Relaxed structures: Ag2HgSnS2Te2

In Ag2HgSnS2Te2, every Sn atom was replaced by Si, Zr or Pb. Each began in the structure of Ag2HgSnS2Te2, and the atoms and the lattice relaxed within its symmetry.

Ag2HgSnS2Te2 (C2), relaxed in PBEsol (VASP):
{"group": "C2", "cell": {"a": 13.501, "b": 6.039, "c": 6.078, "beta": 115.55}, "sites": [["Ag", "4c", 0.249, 0.9909, 0.3077], ["Hg", "2a", 0, 0.5057, 0], ["S", "4c", 0.1196, 0.25, 0.3693], ["Sn", "2b", 0, 0.0355, 0.5], ["Te", "4c", 0.1403, 0.7642, 0.8754]]}

Ag2HgSiS2Te2 (C2), relaxed in PBEsol (VASP):
{"group": "C2", "cell": {"a": 13.02, "b": 5.894, "c": 5.872, "beta": 114.88}, "sites": [["Ag", "4c", 0.2475, 0.9713, 0.3145], ["Hg", "2a", 0, 0.5308, 0], ["S", "4c", 0.1062, 0.2299, 0.3691], ["Si", "2b", 0, 0.0447, 0.5], ["Te", "4c", 0.1369, 0.7867, 0.841]]}

Ag2HgZrS2Te2 (C2), relaxed in PBEsol (VASP):
{"group": "C2", "cell": {"a": 13.373, "b": 6.116, "c": 6.019, "beta": 115.33}, "sites": [["Ag", "4c", 0.244, 0.9901, 0.3047], ["Hg", "2a", 0, 0.5059, 0], ["S", "4c", 0.1182, 0.2513, 0.3747], ["Te", "4c", 0.1378, 0.762, 0.8699], ["Zr", "2b", 0, 0.0386, 0.5]]}

Ag2HgPbS2Te2 (C2), relaxed in PBEsol (VASP):
{"group": "C2", "cell": {"a": 13.573, "b": 6.1, "c": 6.207, "beta": 116.4}, "sites": [["Ag", "4c", 0.2487, 0.9967, 0.3028], ["Hg", "2a", 0, 0.4971, 0], ["Pb", "2b", 0, 0.0342, 0.5], ["S", "4c", 0.1262, 0.2605, 0.3677], ["Te", "4c", 0.1437, 0.7528, 0.8901]]}
